Relaxed structures: Cd4SSe2Te

In Cd4SSe2Te, every Cd atom was replaced by Mg, Zn or Hg. Each began in the structure of Cd4SSe2Te, and the atoms and the lattice relaxed within its symmetry.

Cd4SSe2Te (P-4m2), relaxed in r2SCAN+D4:
{"group": "P-4m2", "cell": {"a": 4.37, "c": 12.177}, "sites": [["Cd", "2g", 0, 0.5, 0.3898], ["Cd", "2g", 0, 0.5, 0.8571], ["S", "1d", 0, 0, 0.5], ["Se", "2f", 0.5, 0.5, 0.2668], ["Te", "1a", 0, 0, 0]]}

Mg4SSe2Te (P-4m2), relaxed in PBEsol:
{"group": "P-4m2", "cell": {"a": 4.264, "c": 11.793}, "sites": [["Mg", "2g", 0, 0.5, 0.3926], ["Mg", "2g", 0, 0.5, 0.8533], ["S", "1d", 0, 0, 0.5], ["Se", "2f", 0.5, 0.5, 0.2703], ["Te", "1a", 0, 0, 0]]}

Mg4SSe2Te (P-4m2), relaxed in r2SCAN+D4:
{"group": "P-4m2", "cell": {"a": 4.257, "c": 11.802}, "sites": [["Mg", "2g", 0, 0.5, 0.3922], ["Mg", "2g", 0, 0.5, 0.8533], ["S", "1d", 0, 0, 0.5], ["Se", "2f", 0.5, 0.5, 0.2702], ["Te", "1a", 0, 0, 0]]}

Zn4SSe2Te (P-4m2), relaxed in r2SCAN+D4:
{"group": "P-4m2", "cell": {"a": 4.037, "c": 11.291}, "sites": [["S", "1d", 0, 0, 0.5], ["Se", "2f", 0.5, 0.5, 0.267], ["Te", "1a", 0, 0, 0], ["Zn", "2g", 0, 0.5, 0.3902], ["Zn", "2g", 0, 0.5, 0.8565]]}

Hg4SSe2Te (P-4m2), relaxed in r2SCAN+D4:
{"group": "P-4m2", "cell": {"a": 4.398, "c": 12.274}, "sites": [["Hg", "2g", 0, 0.5, 0.3895], ["Hg", "2g", 0, 0.5, 0.8585], ["S", "1d", 0, 0, 0.5], ["Se", "2f", 0.5, 0.5, 0.2658], ["Te", "1a", 0, 0, 0]]}

Hg4SSe2Te (P-4m2), held on the lattice of Cd4SSe2Te, relaxed in r2SCAN:
{"group": "P-4m2", "cell": {"a": 4.385, "c": 12.237}, "sites": [["Hg", "2g", 0, 0.5, 0.3895], ["Hg", "2g", 0, 0.5, 0.8585], ["S", "1d", 0, 0, 0.5], ["Se", "2f", 0.5, 0.5, 0.2658], ["Te", "1a", 0, 0, 0]]}

Hg4SSe2Te (P-4m2), held on the lattice of Cd4SSe2Te, relaxed in r2SCAN+D4:
{"group": "P-4m2", "cell": {"a": 4.37, "c": 12.178}, "sites": [["Hg", "2g", 0, 0.5, 0.3896], ["Hg", "2g", 0, 0.5, 0.8583], ["S", "1d", 0, 0, 0.5], ["Se", "2f", 0.5, 0.5, 0.2659], ["Te", "1a", 0, 0, 0]]}
